Crystal record: BaCo2Mn2O8 (C2/m)

The starting structure is that of BaMn4O8 (C2/m), with the Mn on one of its sites replaced by Co.

Method
VASP relaxed the atoms and the lattice in PBE+U, with PBE PAW potentials (O, Mn_pv, Co, Ba_sv_GW), a 520 eV cutoff, Gaussian smearing of 0.05 eV, U = 3.9 eV on Mn d, U = 3.32 eV on Co d and 4×4×3 k-points along the computed cell's own vectors. r2SCAN was run once at that geometry, with no U, from the same starting spins. The spins are collinear and spin–orbit coupling is left out, so no moment has an orbital part. An atom's moment is the part within a sphere round it, so the atoms' moments needn't add up to the cell's. In a test, such moments on V to Ni lay typically 0.2 to 0.4 μB from measured ordered moments. In a test, a search of spin orders like the one below ended with antiparallel spins for three in four known antiferromagnets, and with parallel ones for seven in eight ferromagnets.

Computing times, on virtual CPUs of a shared Intel Xeon server
Method | k-points | Work | Runs | Total CPU time
PBE+U (VASP) | 4×4×3 | 1 cell of 26 atoms, relaxed | 32 | 34 h
r2SCAN (VASP) | 4×4×3 | 1 cell of 26 atoms, fixed geometry | 1 | 2.3 h
A total includes any relaxation, mostly from another method's geometry, and further runs for band edges, spin states, other properties or references, whose cells and meshes can differ.

The PBE+U formation energy is against the pure elements, each relaxed by the same method but with no U on Mn or Co. It includes the fitted corrections of Wang et al. (2021) that the Materials Project uses: −0.687 eV for each O, −1.668 eV for each Mn and −1.638 eV for each Co. In a test on known compounds, such values lay typically 0.05 eV per atom from measured enthalpies, and over 0.18 in one case of ten. It doesn't show whether the crystal is stable against other compounds.

Structure
The crystal is monoclinic (C2/m). Its 26-atom cell in extended XYZ format, in Å:
26
Lattice="0 -5.9734 0 -6.6207 1.4933 -0.0687 -0.2373 1.4933 -6.9462" pbc="T T T"
O -4.548 0 -6.58
O -2.31 0 -0.435
O -0.391 -1.493 -4.528
O -6.467 1.493 -2.487
O -2.165 -1.493 -2.765
O -4.693 1.493 -4.25
O -4.341 0 -1.862
O -2.517 0 -5.153
O -4.548 -2.987 -6.58
O -2.31 -2.987 -0.435
O -0.391 -4.48 -4.528
O -6.467 -1.493 -2.487
O -2.165 -4.48 -2.765
O -4.693 -1.493 -4.25
O -4.341 -2.987 -1.862
O -2.517 -2.987 -5.153
Mn -5.449 0 -3.361
Mn -1.409 0 -3.654
Mn -5.449 -2.987 -3.361
Mn -1.409 -2.987 -3.654
Co -3.294 -1.493 -1.25
Co -3.564 1.493 -5.765
Co -3.294 -4.48 -1.25
Co -3.564 -1.493 -5.765
Ba 0 -1.493 0
Ba 0 -4.48 0

Spin moments in μB, in the same order of atoms:
PBE+U: 0.00 0.00 −0.02 0.02 0.01 −0.01 −0.05 0.05 0.00 0.00 0.02 −0.02 −0.01 0.01 0.05 −0.05 3.12 −3.11 −3.11 3.12 0.00 0.00 0.00 0.00 0.00 0.00
r2SCAN: 0.01 −0.01 0.00 0.00 0.00 0.00 −0.02 0.02 −0.01 0.01 0.00 0.00 0.00 0.00 0.02 −0.02 2.87 −2.87 −2.87 2.87 0.00 0.00 0.00 0.00 0.00 0.00

Results
Property | Method and value
Net spin moment of the 26-atom cell | PBE+U gives 0.00 μB, r2SCAN gives 0.00 μB
Formation energy | PBE+U gives −1.841 eV/atom
Volume | PBE+U gives 10.56 Å³ per atom

In PBE+U the state given has antiparallel spins that cancel, and a gap at the computed k-points. Its spins started with sizes of 5 μB on Mn. The cell was doubled to hold this order. The crystal was first relaxed from a start with parallel spins, and two other patterns of signs were then tried at that geometry. The lower lay 4 meV per atom of Mn below the first state, so it was relaxed in its turn and is the one given. The first had parallel spins, with a net moment of 12.00 μB for this cell. So small a difference leaves the true order open. The same was done from high starting moments on Co, which ended 40 meV per atom higher, with up to 3.0 μB on Co. The relaxation kept the symmetry of the atoms and their starting spins. Any distortions of under 0.02 Å were then averaged out.